Relaxed structures from a DFT study of Ir on Ga's site in GaN (P63mc)

They can include metastable forms and reference structures, such as a clean host or a free molecule. Learned potentials proposed many of the starting structures, and made any amorphous part.

A periodic cell (Ga69IrN70, atomic moments summing to 1.6 μB), relaxed in r2SCAN:
140
Lattice="9.5516 5.5146 -5.1844 3.1839 11.0292 5.1844 11.1435 -2.7573 5.1844" pbc="T T T"
N 7.96 4.592 -3.232
N 11.147 4.586 -3.223
N 9.574 7.372 -3.218
Ga 6.366 3.676 -2.59
Ga 9.55 3.676 -2.589
Ga 7.954 6.433 -2.614
Ga 11.167 6.427 -2.596
N 1.725 0.807 -0.652
N 7.965 6.437 -0.655
N 6.368 3.676 -0.637
N 9.549 3.677 -0.639
N 12.728 3.675 -0.634
N 15.894 3.675 -0.635
N 11.144 6.433 -0.641
N 14.322 6.433 -0.631
N 9.551 9.192 -0.638
N 12.734 9.19 -0.631
N 11.142 11.944 -0.63
Ga 3.212 1.838 0.015
Ga 6.38 1.839 0.006
Ga 9.549 1.841 -0.002
Ga 12.738 1.84 0.003
Ga 4.777 4.595 0.004
Ga 7.957 4.599 -0.007
Ga 11.139 4.595 0
Ga 14.316 4.595 0.007
Ga 17.493 4.596 0
Ga 6.369 7.349 -0.007
Ga 9.552 7.354 -0.005
Ga 12.732 7.353 0.006
Ga 15.91 7.357 0.006
Ga 7.956 10.107 0.002
Ga 11.142 10.107 0.007
Ga 14.325 10.108 0.007
Ga 12.735 12.857 0.007
N 9.539 1.85 1.949
N 7.954 4.601 1.946
N 6.369 7.346 1.947
N 9.551 7.353 1.949
N 4.773 -0.919 1.956
N 3.198 1.841 1.962
N 6.369 1.842 1.959
N 12.738 1.844 1.957
N 15.917 1.838 1.957
N 1.601 4.608 1.964
N 4.774 4.595 1.956
N 11.141 4.597 1.954
N 14.326 4.598 1.958
N 17.506 4.599 1.952
N 12.733 7.355 1.959
N 15.917 7.358 1.96
N 19.095 7.363 1.963
N 7.959 10.108 1.955
N 11.144 10.109 1.96
N 14.326 10.11 1.961
N 17.506 10.113 1.961
N 9.553 12.866 1.958
N 12.738 12.865 1.96
N 15.919 12.863 1.961
Ga 4.783 0.917 2.601
Ga 7.957 0.921 2.597
Ga 14.325 0.918 2.598
Ga 11.133 0.954 2.587
Ga 3.184 3.677 2.602
Ga 6.367 3.68 2.596
Ga 9.544 3.689 2.593
Ga 12.735 3.683 2.6
Ga 15.916 3.676 2.594
Ga 4.778 6.432 2.596
Ga 7.961 6.435 2.59
Ga 11.141 6.435 2.594
Ga 14.326 6.435 2.594
Ga 17.508 6.434 2.596
Ga 20.7 6.462 2.593
Ga 6.373 9.18 2.592
Ga 9.551 9.189 2.594
Ga 12.737 9.192 2.603
Ga 15.916 9.194 2.603
Ga 19.1 9.199 2.601
Ga 7.965 11.945 2.601
Ga 11.144 11.948 2.596
Ga 14.328 11.945 2.603
Ga 17.513 11.95 2.599
Ga 15.923 14.701 2.6
N 9.437 -1.909 4.507
N 7.947 0.923 4.549
N 14.326 0.917 4.55
N 11.115 1.087 4.542
N 6.364 3.679 4.55
N 9.536 3.709 4.545
N 15.92 3.674 4.547
N 4.777 6.428 4.549
N 7.964 6.435 4.545
N 11.144 6.437 4.546
N 14.331 6.438 4.544
N 17.511 6.43 4.546
N 3.182 9.176 4.548
N 6.389 9.159 4.544
N 9.556 9.188 4.546
N 11.15 11.948 4.546
N 20.681 11.925 4.549
N 12.746 3.7 4.55
N 12.742 9.194 4.56
N 15.917 9.193 4.561
N 19.099 9.185 4.551
N 7.987 11.945 4.55
N 14.329 11.944 4.561
N 17.51 11.947 4.551
Ir 11.218 -0.87 5.121
Ga 9.503 1.883 5.202
Ga 12.753 1.864 5.203
Ga 7.95 4.609 5.19
Ga 11.142 4.6 5.188
Ga 14.334 4.606 5.19
Ga 6.375 7.338 5.19
Ga 12.736 7.348 5.183
Ga 15.92 7.349 5.181
Ga 9.554 7.354 5.19
Ga 4.791 10.047 5.198
Ga 7.963 10.107 5.188
Ga 11.141 10.112 5.184
Ga 14.329 10.112 5.211
Ga 17.514 10.111 5.187
Ga 20.689 10.1 5.192
Ga 22.278 12.847 5.185
Ga 19.102 12.867 5.188
N 11.141 4.594 7.141
N 14.331 4.594 7.142
N 12.735 7.338 7.13
N 15.921 7.335 7.13
N 9.552 7.354 7.142
N 11.132 10.117 7.132
N 17.517 10.11 7.141
N 14.33 10.112 7.195
Ga 12.737 3.686 7.787
Ga 11.141 6.43 7.784
Ga 14.328 6.431 7.781
Ga 9.547 9.192 7.785
Ga 12.707 9.173 7.769
Ga 15.945 9.163 7.77

A periodic cell (Ga69IrN70, charge +2), relaxed in r2SCAN:
140
Lattice="9.5516 5.5146 -5.1844 3.1839 11.0292 5.1844 11.1435 -2.7573 5.1844" pbc="T T T"
N 9.552 7.352 -3.287
N 7.957 4.589 -3.23
N 11.144 4.59 -3.231
Ga 6.355 3.666 -2.586
Ga 9.551 3.667 -2.582
Ga 7.918 6.41 -2.585
Ga 11.186 6.411 -2.589
N 7.963 6.435 -0.655
N 11.137 6.435 -0.657
N 9.551 9.182 -0.656
N 1.6 0.913 -0.642
N 6.367 3.675 -0.64
N 9.551 3.674 -0.64
N 12.737 3.675 -0.641
N 15.918 3.671 -0.643
N 14.325 6.432 -0.638
N 12.738 9.191 -0.636
N 11.142 11.945 -0.638
Ga 6.373 1.839 0
Ga 9.546 1.836 -0.012
Ga 12.739 1.838 -0.012
Ga 3.245 1.867 0.022
Ga 4.789 4.603 0.007
Ga 7.96 4.592 -0.003
Ga 11.142 4.593 -0.006
Ga 14.318 4.598 0.003
Ga 17.445 4.625 0.025
Ga 6.365 7.355 -0.003
Ga 9.55 7.351 0
Ga 12.733 7.355 0.001
Ga 15.905 7.362 0.003
Ga 7.957 10.11 -0.006
Ga 11.145 10.106 0.001
Ga 14.331 10.112 0.005
Ga 12.737 12.849 0.003
N 7.957 4.597 1.945
N 11.142 4.598 1.944
N 6.368 7.351 1.946
N 9.551 7.352 1.944
N 12.732 7.351 1.95
N 7.96 10.107 1.944
N 11.14 10.108 1.95
N 4.775 -0.918 1.952
N 3.19 1.842 1.953
N 6.368 1.838 1.951
N 9.545 1.843 1.951
N 12.74 1.843 1.951
N 15.917 1.837 1.953
N 1.598 4.599 1.953
N 4.775 4.595 1.954
N 14.326 4.595 1.952
N 17.505 4.597 1.955
N 15.919 7.352 1.954
N 19.099 7.355 1.953
N 14.327 10.11 1.958
N 17.512 10.11 1.951
N 9.55 12.867 1.952
N 12.734 12.868 1.953
N 15.92 12.868 1.951
Ga 11.143 0.941 2.517
Ga 4.788 0.915 2.6
Ga 7.954 0.922 2.584
Ga 14.329 0.92 2.585
Ga 3.194 3.682 2.608
Ga 6.369 3.679 2.592
Ga 9.549 3.688 2.581
Ga 12.731 3.686 2.583
Ga 15.904 3.671 2.599
Ga 4.778 6.434 2.592
Ga 7.96 6.434 2.586
Ga 11.141 6.435 2.588
Ga 14.323 6.435 2.588
Ga 17.502 6.439 2.603
Ga 20.697 6.48 2.596
Ga 6.376 9.183 2.581
Ga 9.551 9.188 2.588
Ga 12.733 9.19 2.588
Ga 15.919 9.192 2.59
Ga 19.101 9.204 2.594
Ga 7.965 11.94 2.583
Ga 11.142 11.944 2.588
Ga 14.328 11.948 2.59
Ga 17.513 11.949 2.586
Ga 15.93 14.697 2.595
N 9.537 -1.848 4.54
N 7.959 0.918 4.542
N 11.144 0.933 4.537
N 14.329 0.919 4.542
N 6.37 3.676 4.543
N 9.556 3.679 4.537
N 12.731 3.677 4.539
N 15.919 3.675 4.545
N 4.777 6.434 4.543
N 7.963 6.435 4.539
N 11.143 6.431 4.541
N 14.326 6.43 4.542
N 17.51 6.434 4.545
N 3.184 9.189 4.543
N 6.372 9.193 4.538
N 9.549 9.19 4.541
N 12.733 9.188 4.548
N 15.918 9.191 4.55
N 19.104 9.191 4.543
N 7.957 11.942 4.539
N 11.14 11.947 4.542
N 14.328 11.946 4.55
N 17.514 11.948 4.542
N 20.691 11.949 4.541
Ir 11.137 -0.919 5.103
Ga 9.493 1.881 5.206
Ga 12.792 1.878 5.206
Ga 7.953 4.604 5.183
Ga 11.143 4.604 5.186
Ga 14.332 4.6 5.185
Ga 6.372 7.342 5.183
Ga 12.733 7.346 5.17
Ga 15.915 7.348 5.173
Ga 9.552 7.353 5.18
Ga 4.784 10.037 5.207
Ga 7.966 10.105 5.186
Ga 11.136 10.11 5.17
Ga 14.324 10.108 5.165
Ga 17.514 10.112 5.173
Ga 20.693 10.1 5.187
Ga 22.28 12.793 5.209
Ga 19.097 12.863 5.188
N 11.144 4.595 7.136
N 14.327 4.596 7.136
N 12.733 7.344 7.135
N 15.919 7.345 7.136
N 9.551 7.353 7.133
N 11.135 10.113 7.135
N 17.516 10.111 7.136
N 14.325 10.109 7.154
Ga 12.714 9.178 7.7
Ga 15.936 9.179 7.704
Ga 12.737 3.689 7.784
Ga 11.134 6.43 7.77
Ga 14.327 6.427 7.769
Ga 9.544 9.185 7.77

A periodic cell (Ga69IrN70, charge -1, atomic moments summing to 2.5 μB), relaxed in r2SCAN:
140
Lattice="9.5516 5.5146 -5.1844 3.1839 11.0292 5.1844 11.1435 -2.7573 5.1844" pbc="T T T"
N 7.954 4.593 -3.224
N 11.148 4.594 -3.224
N 9.545 7.356 -2.977
Ga 6.367 3.675 -2.587
Ga 9.551 3.687 -2.591
Ga 7.942 6.425 -2.557
Ga 11.154 6.428 -2.56
N 1.739 0.839 -0.712
N 6.369 3.674 -0.631
N 9.55 3.679 -0.636
N 12.729 3.675 -0.64
N 15.895 3.677 -0.635
N 7.941 6.423 -0.595
N 11.161 6.42 -0.597
N 14.328 6.434 -0.63
N 9.549 9.213 -0.594
N 12.731 9.188 -0.629
N 11.145 11.948 -0.63
Ga 3.191 1.838 0.004
Ga 6.379 1.838 0.009
Ga 9.553 1.84 -0.006
Ga 12.742 1.84 -0.007
Ga 4.776 4.596 0.005
Ga 7.957 4.59 0.016
Ga 11.143 4.587 0.015
Ga 14.317 4.593 0.005
Ga 17.509 4.592 0.001
Ga 6.362 7.354 0.017
Ga 9.551 7.353 -0.011
Ga 12.738 7.351 0.015
Ga 15.923 7.351 0.003
Ga 7.951 10.114 0.017
Ga 11.143 10.114 0.016
Ga 14.323 10.107 0.003
Ga 12.736 12.871 0.003
N 9.542 1.842 1.938
N 12.747 1.844 1.937
N 4.775 -0.918 1.956
N 3.189 1.836 1.964
N 6.369 1.84 1.962
N 15.922 1.841 1.957
N 1.591 4.602 1.965
N 4.773 4.595 1.96
N 7.958 4.592 1.968
N 11.142 4.587 1.967
N 14.324 4.597 1.957
N 17.505 4.593 1.96
N 6.363 7.354 1.968
N 9.553 7.354 1.955
N 12.74 7.355 1.966
N 15.922 7.353 1.957
N 19.103 7.358 1.96
N 7.952 10.114 1.968
N 11.147 10.114 1.967
N 14.327 10.11 1.956
N 17.51 10.113 1.956
N 9.552 12.865 1.957
N 12.737 12.871 1.957
N 15.921 12.865 1.956
Ga 4.777 0.919 2.6
Ga 7.964 0.918 2.596
Ga 11.146 0.928 2.58
Ga 14.327 0.92 2.593
Ga 3.175 3.673 2.598
Ga 6.366 3.676 2.601
Ga 9.55 3.668 2.606
Ga 12.737 3.671 2.606
Ga 15.917 3.678 2.597
Ga 4.774 6.433 2.601
Ga 7.961 6.435 2.594
Ga 11.142 6.431 2.593
Ga 14.331 6.432 2.596
Ga 17.519 6.429 2.593
Ga 20.693 6.452 2.629
Ga 6.36 9.194 2.607
Ga 9.548 9.192 2.592
Ga 12.736 9.192 2.6
Ga 15.92 9.191 2.594
Ga 19.104 9.191 2.592
Ga 14.328 11.95 2.594
Ga 7.956 11.953 2.605
Ga 11.144 11.954 2.596
Ga 17.515 11.951 2.592
Ga 15.919 14.707 2.592
N 9.424 -1.91 4.483
N 7.956 0.922 4.547
N 14.335 0.923 4.547
N 11.146 1.065 4.482
N 7.963 6.434 4.549
N 11.143 6.433 4.545
N 14.333 6.436 4.543
N 17.514 6.429 4.548
N 3.186 9.186 4.546
N 9.552 9.189 4.545
N 12.736 9.19 4.548
N 15.923 9.192 4.543
N 19.101 9.185 4.544
N 14.331 11.949 4.543
N 17.515 11.95 4.539
N 20.685 11.926 4.55
N 11.151 11.95 4.543
N 6.364 3.678 4.554
N 9.54 3.693 4.555
N 12.75 3.695 4.555
N 15.918 3.678 4.553
N 4.776 6.428 4.554
N 6.379 9.169 4.555
N 7.989 11.95 4.555
Ga 9.557 1.838 5.186
Ga 12.734 1.839 5.19
Ga 7.958 4.6 5.187
Ga 11.145 4.592 5.186
Ga 14.331 4.603 5.193
Ga 6.372 7.347 5.188
Ga 12.737 7.348 5.179
Ga 9.555 7.354 5.187
Ga 15.921 7.351 5.177
Ga 4.78 10.111 5.186
Ga 7.958 10.112 5.186
Ga 11.14 10.113 5.179
Ga 14.328 10.11 5.184
Ga 17.517 10.115 5.176
Ga 20.689 10.103 5.189
Ga 19.107 12.869 5.185
Ga 22.285 12.87 5.186
Ir 11.171 -0.933 5.291
N 11.143 4.596 7.14
N 14.329 4.596 7.146
N 12.736 7.342 7.122
N 15.918 7.342 7.12
N 9.555 7.355 7.14
N 11.133 10.117 7.122
N 14.329 10.11 7.13
N 17.524 10.119 7.119
Ga 12.736 3.679 7.784
Ga 11.148 6.434 7.785
Ga 14.327 6.439 7.779
Ga 9.553 9.195 7.784
Ga 12.728 9.188 7.765
Ga 15.931 9.188 7.757

A periodic cell (Ga69IrN70, charge +1, atomic moments summing to 0.8 μB), relaxed in r2SCAN:
140
Lattice="9.5516 5.5146 -5.1844 3.1839 11.0292 5.1844 11.1435 -2.7573 5.1844" pbc="T T T"
N 9.561 7.37 -3.273
N 7.962 4.592 -3.23
N 11.146 4.582 -3.223
Ga 6.363 3.672 -2.587
Ga 9.551 3.669 -2.583
Ga 7.945 6.426 -2.604
Ga 11.165 6.417 -2.601
N 7.964 6.435 -0.659
N 11.137 6.434 -0.655
N 9.549 9.186 -0.651
N 1.655 0.813 -0.646
N 6.364 3.674 -0.638
N 9.55 3.676 -0.637
N 12.739 3.676 -0.635
N 15.926 3.675 -0.636
N 14.324 6.432 -0.635
N 12.734 9.188 -0.636
N 11.141 11.943 -0.634
Ga 3.22 1.835 0.015
Ga 6.373 1.838 0.004
Ga 9.546 1.84 -0.005
Ga 12.74 1.84 -0.002
Ga 4.775 4.593 0.004
Ga 7.957 4.596 -0.007
Ga 11.142 4.595 -0.004
Ga 14.326 4.597 0.004
Ga 17.492 4.615 0.013
Ga 6.367 7.349 -0.006
Ga 9.55 7.352 -0.003
Ga 12.73 7.352 0.002
Ga 15.907 7.359 0.005
Ga 7.958 10.109 -0.003
Ga 11.142 10.104 0.003
Ga 14.326 10.107 0.005
Ga 12.736 12.846 0.006
N 9.539 1.851 1.949
N 7.953 4.6 1.944
N 11.142 4.6 1.948
N 6.368 7.345 1.944
N 9.55 7.353 1.946
N 7.961 10.107 1.95
N 4.777 -0.92 1.956
N 3.188 1.837 1.954
N 6.366 1.838 1.955
N 12.739 1.846 1.956
N 15.916 1.836 1.959
N 1.595 4.604 1.958
N 4.771 4.591 1.954
N 14.33 4.597 1.954
N 17.51 4.598 1.953
N 12.733 7.354 1.954
N 15.918 7.356 1.958
N 19.091 7.367 1.963
N 11.143 10.107 1.955
N 14.327 10.11 1.96
N 17.508 10.114 1.958
N 9.553 12.867 1.956
N 12.736 12.864 1.959
N 15.92 12.864 1.958
Ga 4.782 0.916 2.6
Ga 7.956 0.925 2.593
Ga 14.324 0.917 2.593
Ga 11.135 0.962 2.565
Ga 3.185 3.677 2.602
Ga 6.366 3.679 2.593
Ga 9.544 3.693 2.588
Ga 12.735 3.688 2.589
Ga 15.914 3.674 2.596
Ga 4.778 6.429 2.593
Ga 7.96 6.434 2.589
Ga 11.141 6.437 2.592
Ga 14.325 6.436 2.591
Ga 17.505 6.437 2.6
Ga 20.69 6.469 2.589
Ga 6.376 9.177 2.588
Ga 9.552 9.188 2.593
Ga 12.736 9.192 2.597
Ga 15.918 9.194 2.599
Ga 19.1 9.206 2.602
Ga 7.966 11.942 2.59
Ga 11.143 11.944 2.594
Ga 14.329 11.946 2.599
Ga 17.514 11.951 2.596
Ga 15.929 14.698 2.6
N 9.54 -1.867 4.537
N 7.956 0.924 4.548
N 14.312 0.909 4.55
N 11.099 1.051 4.547
N 6.366 3.676 4.546
N 9.539 3.71 4.541
N 12.736 3.694 4.543
N 15.917 3.671 4.546
N 4.778 6.427 4.546
N 7.965 6.436 4.542
N 11.146 6.44 4.545
N 14.329 6.434 4.543
N 17.511 6.431 4.545
N 3.189 9.171 4.547
N 6.388 9.164 4.541
N 9.558 9.19 4.546
N 7.967 11.939 4.544
N 11.143 11.947 4.546
N 20.696 11.948 4.548
N 12.743 9.194 4.559
N 15.919 9.192 4.559
N 19.104 9.192 4.551
N 14.329 11.947 4.558
N 17.515 11.95 4.55
Ir 11.182 -0.876 5.08
Ga 9.491 1.903 5.211
Ga 12.763 1.884 5.205
Ga 7.947 4.612 5.187
Ga 11.139 4.608 5.187
Ga 14.334 4.603 5.188
Ga 6.375 7.335 5.187
Ga 12.738 7.349 5.179
Ga 15.919 7.347 5.178
Ga 9.553 7.354 5.186
Ga 4.795 10.027 5.207
Ga 7.966 10.099 5.187
Ga 11.143 10.112 5.182
Ga 14.332 10.114 5.195
Ga 17.514 10.112 5.184
Ga 20.694 10.105 5.191
Ga 22.298 12.822 5.199
Ga 19.103 12.866 5.191
N 11.143 4.597 7.14
N 14.328 4.593 7.139
N 12.738 7.345 7.138
N 15.921 7.334 7.131
N 9.553 7.354 7.14
N 11.142 10.114 7.142
N 17.515 10.108 7.143
N 14.337 10.119 7.186
Ga 12.724 9.18 7.736
Ga 15.945 9.16 7.747
Ga 12.736 3.686 7.787
Ga 11.141 6.433 7.779
Ga 14.331 6.425 7.777
Ga 9.55 9.189 7.779

A periodic cell (Ga35IrN36, charge +1, atomic moments summing to 0.8 μB), relaxed in r2SCAN:
72
Lattice="9.5516 0 0 4.7758 8.2719 0 0 0 10.3689" pbc="T T T"
Ga 3.2 1.844 0.008
Ga 6.356 1.848 0.007
Ga 7.922 4.646 0.016
Ga 11.173 4.633 0.014
Ga 6.366 7.301 0.012
Ga 12.754 7.306 0.013
N 3.18 1.834 1.947
N 6.369 1.836 1.946
N 9.554 1.861 1.907
N 4.771 4.585 1.94
N 9.55 7.352 1.944
N 7.948 4.605 1.953
N 11.147 4.602 1.953
N 6.362 7.345 1.951
N 12.741 7.348 1.951
Ga 1.602 0.904 2.58
Ga 4.775 0.914 2.588
Ga 7.949 0.909 2.582
Ga 3.182 3.674 2.592
Ga 6.361 3.676 2.591
Ga 9.546 3.713 2.587
Ga 4.775 6.418 2.592
Ga 7.961 6.441 2.596
Ga 11.141 6.441 2.593
N 1.587 0.925 4.532
N 4.78 0.921 4.536
N 7.974 0.926 4.534
N 3.188 3.677 4.538
N 6.371 3.678 4.538
N 9.555 3.679 4.536
N 4.782 6.428 4.537
N 7.966 6.441 4.54
N 11.148 6.44 4.538
Ga 3.189 1.842 5.169
Ga 6.37 1.843 5.168
Ga 9.557 1.849 5.182
Ga 4.779 4.593 5.181
Ga 7.958 4.603 5.171
Ga 11.153 4.602 5.17
Ga 6.369 7.35 5.166
Ga 12.745 7.349 5.163
Ga 9.557 7.357 5.181
N 3.178 1.831 7.126
N 6.363 1.834 7.126
N 4.77 4.583 7.133
N 7.945 4.6 7.123
N 11.145 4.597 7.123
N 6.359 7.341 7.118
N 9.549 7.35 7.133
N 12.738 7.34 7.115
N 9.548 1.846 7.169
Ga 1.601 0.897 7.73
Ga 7.942 0.897 7.719
Ga 9.544 3.717 7.743
Ga 4.772 0.915 7.758
Ga 3.177 3.67 7.763
Ga 6.365 3.672 7.764
Ga 4.773 6.42 7.762
Ga 7.954 6.436 7.764
Ga 11.142 6.433 7.759
N 1.618 0.85 9.712
N 4.78 0.922 9.717
N 7.947 0.858 9.706
N 3.173 3.667 9.72
N 6.38 3.67 9.72
N 9.537 3.821 9.714
N 4.781 6.41 9.718
N 11.153 6.449 9.717
N 7.963 6.452 9.713
Ir 9.554 1.88 10.264
Ga 4.774 4.574 10.36
Ga 9.553 7.352 10.365

A periodic cell (Ga35IrN36, charge +3, net moment 1 μB), relaxed in HSE06:
72
Lattice="9.5516 0 0 4.7758 8.2719 0 0 0 10.3689" pbc="T T T"
Ga 3.251 1.89 0.034
Ga 6.294 1.891 0.027
Ga 4.784 4.602 0
Ga 7.895 4.641 0.022
Ga 11.217 4.629 0.032
Ga 6.376 7.271 0.022
Ga 12.74 7.263 0.025
Ga 9.557 7.357 0.012
N 9.554 1.839 1.829
N 6.361 1.844 1.948
N 4.774 4.594 1.943
N 7.954 4.598 1.94
N 6.369 7.344 1.94
N 12.737 7.342 1.947
N 9.553 7.353 1.95
N 3.184 1.842 1.954
N 11.147 4.591 1.952
Ga 1.652 0.874 2.602
Ga 4.77 0.907 2.608
Ga 7.877 0.869 2.612
Ga 3.193 3.681 2.611
Ga 6.357 3.685 2.607
Ga 9.544 3.747 2.601
Ga 4.778 6.419 2.606
Ga 7.971 6.438 2.603
Ga 11.13 6.433 2.607
N 1.589 0.922 4.527
N 4.779 0.921 4.545
N 7.965 0.922 4.529
N 3.189 3.68 4.547
N 6.37 3.682 4.544
N 9.552 3.673 4.527
N 4.781 6.434 4.543
N 7.965 6.437 4.541
N 11.146 6.436 4.544
Ga 9.554 1.84 5.147
Ga 3.193 1.848 5.166
Ga 6.36 1.851 5.168
Ga 4.778 4.598 5.182
Ga 7.952 4.603 5.168
Ga 11.156 4.6 5.167
Ga 6.37 7.343 5.168
Ga 12.741 7.339 5.168
Ga 9.556 7.356 5.18
N 3.181 1.837 7.132
N 6.361 1.839 7.137
N 9.543 1.83 7.129
N 4.773 4.592 7.135
N 7.955 4.595 7.133
N 11.143 4.591 7.132
N 6.367 7.346 7.133
N 12.734 7.344 7.135
N 9.552 7.351 7.133
Ga 1.599 0.909 7.66
Ga 4.77 0.911 7.748
Ga 7.939 0.905 7.652
Ga 9.548 3.685 7.662
Ga 7.967 6.436 7.745
Ga 11.134 6.43 7.748
Ga 3.186 3.677 7.755
Ga 6.361 3.681 7.753
Ga 4.777 6.424 7.752
N 4.774 0.917 9.717
N 1.563 0.981 9.723
N 9.585 3.619 9.716
N 3.192 3.683 9.718
N 6.378 3.684 9.715
N 4.785 6.442 9.715
N 7.975 6.442 9.71
N 11.139 6.433 9.716
N 7.976 0.934 9.766
Ir 9.534 1.825 10.296

A periodic cell (Ga35IrN36, charge +2), relaxed in HSE06:
72
Lattice="9.5516 0 0 4.7758 8.2719 0 0 0 10.3689" pbc="T T T"
Ga 3.233 1.875 0.022
Ga 6.313 1.874 0.023
Ga 7.913 4.629 0.018
Ga 11.199 4.62 0.021
Ga 6.374 7.295 0.018
Ga 12.736 7.287 0.022
Ga 9.552 7.353 0.007
N 9.55 1.835 1.875
N 4.775 4.594 1.942
N 7.955 4.596 1.947
N 11.147 4.593 1.949
N 6.368 7.346 1.947
N 12.734 7.344 1.95
N 9.551 7.351 1.948
N 3.186 1.84 1.95
N 6.362 1.84 1.95
Ga 1.629 0.895 2.592
Ga 4.774 0.91 2.6
Ga 7.918 0.894 2.594
Ga 3.191 3.679 2.601
Ga 6.36 3.68 2.6
Ga 9.55 3.718 2.592
Ga 4.776 6.423 2.6
Ga 7.966 6.436 2.6
Ga 11.135 6.434 2.599
N 1.589 0.924 4.53
N 4.778 0.92 4.542
N 7.967 0.923 4.531
N 3.189 3.68 4.542
N 6.371 3.681 4.542
N 9.554 3.672 4.53
N 4.781 6.435 4.542
N 7.964 6.436 4.542
N 11.146 6.436 4.542
Ga 3.192 1.846 5.166
Ga 6.364 1.847 5.166
Ga 9.554 1.84 5.162
Ga 4.779 4.598 5.18
Ga 7.956 4.601 5.169
Ga 11.154 4.599 5.167
Ga 6.37 7.348 5.168
Ga 12.74 7.346 5.166
Ga 9.555 7.355 5.178
N 3.183 1.839 7.127
N 6.361 1.839 7.128
N 9.547 1.834 7.143
N 4.775 4.594 7.133
N 7.957 4.595 7.132
N 11.145 4.593 7.128
N 6.367 7.349 7.131
N 12.734 7.345 7.127
N 9.551 7.351 7.132
Ga 1.605 0.911 7.695
Ga 4.773 0.914 7.749
Ga 7.939 0.906 7.688
Ga 9.552 3.689 7.695
Ga 3.187 3.677 7.758
Ga 6.363 3.677 7.758
Ga 4.775 6.428 7.758
Ga 7.963 6.434 7.754
Ga 11.138 6.432 7.75
N 1.586 0.933 9.725
N 4.774 0.916 9.716
N 7.956 0.918 9.723
N 3.19 3.68 9.718
N 6.374 3.679 9.719
N 9.559 3.664 9.722
N 4.78 6.44 9.719
N 7.969 6.439 9.714
N 11.139 6.433 9.716
Ir 9.537 1.83 10.283
Ga 4.781 4.599 10.365

A periodic cell (Ga35IrN36, net moment 2 μB), relaxed in HSE06:
72
Lattice="9.5516 0 0 4.7758 8.2719 0 0 0 10.3689" pbc="T T T"
Ga 3.182 1.824 0.011
Ir 9.55 1.833 0.003
Ga 7.929 4.616 0.016
Ga 11.13 4.599 0.01
Ga 6.37 7.313 0.017
N 6.4 1.841 1.94
N 4.779 4.594 1.948
N 9.563 7.356 1.949
N 12.756 7.373 1.94
N 3.211 1.837 1.96
N 7.965 4.603 1.965
N 11.159 4.614 1.958
N 6.38 7.347 1.966
N 9.632 1.88 2.05
Ga 1.638 0.91 2.618
Ga 4.804 0.921 2.585
Ga 7.999 0.938 2.585
Ga 3.189 3.676 2.595
Ga 6.375 3.68 2.588
Ga 9.57 3.715 2.617
Ga 4.785 6.433 2.589
Ga 7.974 6.438 2.602
Ga 11.162 6.451 2.585
N 4.791 0.923 4.538
N 7.977 0.928 4.544
N 3.189 3.677 4.548
N 6.375 3.684 4.537
N 4.788 6.433 4.539
N 11.156 6.442 4.538
N 1.619 0.913 4.566
N 9.562 3.7 4.566
N 7.976 6.441 4.55
Ga 3.203 1.841 5.193
Ga 6.376 1.848 5.169
Ga 9.576 1.85 5.171
Ga 4.781 4.596 5.183
Ga 7.961 4.604 5.187
Ga 11.157 4.608 5.193
Ga 6.378 7.347 5.188
Ga 9.566 7.359 5.187
Ga 12.749 7.353 5.168
N 3.18 1.83 7.145
N 6.354 1.843 7.114
N 9.556 1.838 7.133
N 4.765 4.586 7.136
N 7.945 4.596 7.133
N 11.138 4.592 7.144
N 6.363 7.335 7.134
N 9.551 7.349 7.14
N 12.735 7.333 7.113
Ga 7.945 0.908 7.706
Ga 1.59 0.898 7.769
Ga 4.776 0.917 7.778
Ga 3.173 3.668 7.781
Ga 6.36 3.674 7.772
Ga 9.535 3.682 7.771
Ga 4.772 6.424 7.773
Ga 7.957 6.429 7.784
Ga 11.144 6.431 7.778
N 7.904 0.885 9.625
N 1.642 0.83 9.729
N 4.779 0.923 9.733
N 3.16 3.661 9.735
N 6.355 3.679 9.727
N 9.501 3.766 9.726
N 4.774 6.418 9.728
N 7.962 6.434 9.733
N 11.149 6.432 9.731
Ga 6.376 1.842 10.351
Ga 4.755 4.582 10.364
Ga 9.553 7.351 10.363
Ga 12.743 7.355 10.351

A periodic cell (Ga35IrN36, charge -1, net moment 3 μB), relaxed in HSE06:
72
Lattice="9.5516 0 0 4.7758 8.2719 0 0 0 10.3689" pbc="T T T"
Ir 9.592 1.828 0.103
N 4.778 4.595 1.947
N 9.554 7.352 1.947
N 3.188 1.835 1.952
N 6.367 1.836 1.952
N 7.961 4.598 1.953
N 11.145 4.597 1.953
N 6.372 7.351 1.952
N 12.735 7.351 1.952
N 9.546 1.839 2.194
Ga 1.602 0.914 2.61
Ga 4.778 0.918 2.582
Ga 7.947 0.911 2.614
Ga 3.182 3.674 2.582
Ga 6.373 3.674 2.583
Ga 9.553 3.69 2.613
Ga 4.777 6.438 2.581
Ga 7.962 6.434 2.583
Ga 11.146 6.433 2.582
N 4.784 0.919 4.538
N 3.192 3.681 4.536
N 6.374 3.681 4.537
N 4.783 6.436 4.535
N 7.97 6.439 4.538
N 11.148 6.439 4.538
N 1.62 0.91 4.571
N 7.944 0.909 4.572
N 9.559 3.705 4.572
Ga 3.2 1.844 5.184
Ga 6.366 1.844 5.187
Ga 9.557 1.841 5.151
Ga 4.783 4.599 5.179
Ga 7.962 4.605 5.187
Ga 11.156 4.605 5.187
Ga 6.377 7.348 5.184
Ga 12.74 7.348 5.187
Ga 9.559 7.356 5.188
N 3.199 1.846 7.123
N 6.359 1.845 7.127
N 9.554 1.836 7.109
N 4.778 4.594 7.132
N 7.949 4.599 7.127
N 11.158 4.6 7.128
N 6.37 7.335 7.123
N 12.738 7.338 7.127
N 9.554 7.352 7.141
Ga 1.599 0.915 7.747
Ga 4.778 0.922 7.792
Ga 7.96 0.917 7.756
Ga 3.186 3.675 7.777
Ga 6.37 3.675 7.778
Ga 9.553 3.677 7.758
Ga 4.778 6.433 7.776
Ga 7.96 6.431 7.792
Ga 11.149 6.43 7.793
N 1.721 0.847 9.647
N 4.786 0.929 9.739
N 7.866 0.864 9.661
N 3.194 3.681 9.729
N 6.372 3.681 9.73
N 9.556 3.8 9.659
N 4.783 6.433 9.727
N 7.965 6.43 9.736
N 11.158 6.431 9.739
Ga 3.18 1.836 10.358
Ga 6.39 1.835 10.358
Ga 4.782 4.598 10.36
Ga 7.978 4.59 10.359
Ga 11.136 4.588 10.359
Ga 6.375 7.363 10.357
Ga 9.559 7.354 10.353
Ga 12.745 7.371 10.358
